Computed properties of CuScBrI3 (P1)

This crystal was derived from AuGaBrI3 (P1) by replacing Ga by Sc, then replacing Au by Cu.

How was it computed?
The geometry is from r2SCAN+rVV10 (our DFT code, 500 eV cutoff). Single-point runs followed with the hybrid HSE06 (our DFT code) and the hybrid r2SCAN0+SOC (our DFT code). Values from rVV10 (our DFT code) follow a separate relaxation.

Computing times, on virtual CPUs of a shared Intel Xeon server
Method | k-points | One run
r2SCAN+rVV10 (our DFT code) | 4×5×4 | 5.5 min on 1 CPU
r2SCAN+rVV10 (VASP) | 4×5×4 | not given
rVV10 (our DFT code) | 4×5×4 | 3.2 min on 1 CPU
HSE06 (our DFT code) | 3×3×2 | 3 min on 1 CPU
r2SCAN0+SOC (our DFT code) | 3×3×2 | 8.9 min on 4 CPUs
One run is the wall time to compute the 6-atom cell from scratch, at fixed geometry with those k-points, plus any analysis of its bands, orbitals and charges, which differs between methods.

An atom moved by 1.3 Å as the cell relaxed, so its bonds may not be those that it was built with. The formation energy's elemental references include the Br2 molecule and the I2 molecule. r2SCAN0 is a global hybrid on r2SCAN. r2SCAN0 typically makes a semiconductor's gap 0.7 eV too wide.

Where are the atoms?
data_CuScBrI3
_symmetry_space_group_name_H-M 'P1'
_symmetry_Int_Tables_number 1
_cell_length_a 5.934
_cell_length_b 6.188
_cell_length_c 7.306
_cell_angle_alpha 115.03
_cell_angle_beta 113.63
_cell_angle_gamma 90.22
loop_
_atom_site_label
_atom_site_fract_x
_atom_site_fract_y
_atom_site_fract_z
Sc1 0.2255 0.6331 0.3529
Br1 0.1151 0.4858 0.583
I1 0.3602 0.2474 0.0902
I2 0.8477 0.7667 0.0849
I3 0.6135 0.0281 0.6047
Cu1 0.2326 0.1281 0.3421

What does the calculation predict?
Property | r2SCAN+rVV10 | HSE06 | rVV10 | r2SCAN0+SOC
Band gap (eV) | 2.63 | 3.56 | 2.22 | 4.35
Formation energy (eV/atom) | −1.291 | n/a | −1.217 | n/a
Volume per atom (Å³) | 36.29 | n/a | 36.02 | n/a
Harmonic-mean hole mass (m_e) | 1.74 | n/a | 1.30 | n/a

In r2SCAN+rVV10 the gap is indirect; the valence edge is mainly I p and Cu d; the conduction edge is mainly Sc d.